Trigonal BaCu2SiS4 from first principles

BaCu2SiS4 was built from BaCu2SiSe4 (P3221) by replacing Se by S.

How was it computed?
We optimised the atoms and lattice with plane-wave HSE06 in VASP, keeping the symmetry. For comparison we relaxed it with r2SCAN (VASP) and the machine-learned potential PET-MAD-S 1.6.

Computing times, on virtual CPUs of a shared Intel Xeon server
Method | k-points | One run
HSE06 (VASP) | 3×3×1 | 9.3 min on 16 CPUs
r2SCAN (VASP) | 4×4×2 | 5.6 min on 12 CPUs
Hartree-Fock (VASP) | 2×2×1 | 3.9 min on 8 CPUs
PET-MAD-S 1.6 | n/a | under 1 s on 1 CPU
One run is the wall time to compute the 24-atom cell from scratch, at fixed geometry with those k-points, plus any analysis of its bands, orbitals and charges, which differs between methods. Semilocal runs correct the energies, forces and stresses of HSE06 (VASP) for a coarse k-mesh, and a single run's time leaves them out.

The formation energy's elemental references include the S8 molecule. The HSE06 k-mesh is coarse, which can put its gap about 0.05 eV off.

Where are the atoms?
Trigonal, P3221 (No. 154), with a = 6.179 Å, c = 15.390 Å
Si 3b (0.2852, 0, 0.1667)
Cu 6c (0.4128, 0.0726, 0.4226)
S 6c (0.5110, 0.0360, 0.0570), 6c (0.2383, 0.3191, 0.1713)
Ba 3a (0, 0.4374, 1/3)

What does the calculation predict?
Property | HSE06 | r2SCAN | PET-MAD-S 1.6
Band gap (eV) | 3.30 | 2.34 | n/a
Formation energy (eV/atom) | −1.097 | −1.109 | −1.126
Volume per atom (Å³) | 21.20 | 20.88 | 20.92
Bulk modulus (GPa) | n/a | n/a | 64
Harmonic-mean electron mass (m_e) | n/a | 0.264 | n/a

In HSE06 the conduction edge is mainly S s and Cu s. Hartree-Fock typically makes a semiconductor's gap 5.9 eV too wide. Hartree-Fock in the program VASP disagrees on the band gap, giving 9.96 eV.

What has been measured?
The measured lattice constant a is 6.144 Å (Sarkar et al., 2023), while HSE06 gives 6.179 Å. The measured lattice constant c is 15.3542 Å (Sarkar et al., 2023), while HSE06 gives 15.390 Å. The measured volume per atom is 20.91 Å³ (Sarkar et al., 2023), while HSE06 gives 21.20 Å³.

What is known of its stability?
At 0 K, PET-MAD-S 1.6 finds no imaginary vibration at the zone centre.